Relaxed structures: ScAl

In ScAl, every Sc atom was replaced by Ni, Ru or Rh. Each began in the structure of ScAl, and the atoms and the lattice relaxed within its symmetry.

ScAl (Pm-3m), relaxed in PBE (VASP):
{"group": "Pm-3m", "cell": {"a": 3.38}, "sites": [["Al", "1a", 0, 0, 0], ["Sc", "1b", 0.5, 0.5, 0.5]]}

ScAl (Pm-3m), relaxed in MS2 (VASP):
{"group": "Pm-3m", "cell": {"a": 3.352}, "sites": [["Al", "1a", 0, 0, 0], ["Sc", "1b", 0.5, 0.5, 0.5]]}

NiAl (Pm-3m), relaxed in PBE (VASP):
{"group": "Pm-3m", "cell": {"a": 2.892}, "sites": [["Al", "1a", 0, 0, 0], ["Ni", "1b", 0.5, 0.5, 0.5]]}

RhAl (Pm-3m), relaxed in MS2 (VASP):
{"group": "Pm-3m", "cell": {"a": 2.973}, "sites": [["Al", "1a", 0, 0, 0], ["Rh", "1b", 0.5, 0.5, 0.5]]}
